Crystal record: Sr2Ir2Si5Ge (Amm2)

This crystal was derived from SrIrGe3 (I4mm) by replacing 83.3% of the Ge by Si in an ordered pattern.

r2SCAN: meta-GGA DFT (VASP), gave the structure
PET-MAD-S 1.6: machine-learned potential, relaxed for itself

Computing times, on virtual CPUs of a shared AMD EPYC server
Method | k-points | One run
r2SCAN (VASP) | 6×6×5 | not given
r2SCAN (GPAW) | 6×6×5 | 2.6 min on 8 CPUs
rMS-RPBEl (VASP) | 6×6×5 | not given
PET-MAD-S 1.6 | n/a | under 1 s on 1 CPU
One run is the wall time to compute the 10-atom cell from scratch, at fixed geometry with those k-points, plus any analysis of its bands, orbitals and charges, which differs between methods.

The density of states is a broadened average over interpolated bands, and can be 20% or more from the value at the Fermi level itself.

{"space_group": "Amm2 (No. 38)", "abc_angstrom": [6.099, 6.069, 10.034], "angles": [90, 90, 90], "sites": [["Si", "2b", 0.5, 0, 0.9092], ["Ge", "2a", 0, 0, 0.407], ["Si", "8f", 0.2607, 0.2596, 0.2553], ["Sr", "2a", 0, 0, 0.0025], ["Sr", "2b", 0.5, 0, 0.4959], ["Ir", "2a", 0, 0, 0.6537], ["Ir", "2b", 0.5, 0, 0.1486]]}

Method | Formation energy (eV/atom) | Volume per atom (Å³) | Bulk modulus (GPa) | Density of states within 0.4 eV of E_F (states/eV per atom)
r2SCAN | −0.645 | 18.57 | n/a | 0.35
PET-MAD-S 1.6 | −0.652 | 18.61 | 99 | n/a

It has no band gap in r2SCAN.

At 0 K, PET-MAD-S 1.6 finds no imaginary vibration in a supercell of 80 atoms. Its r2SCAN energy of mixing from SrIrGe3 and SrIrSi3 in the I4mm structure is −8 meV/atom.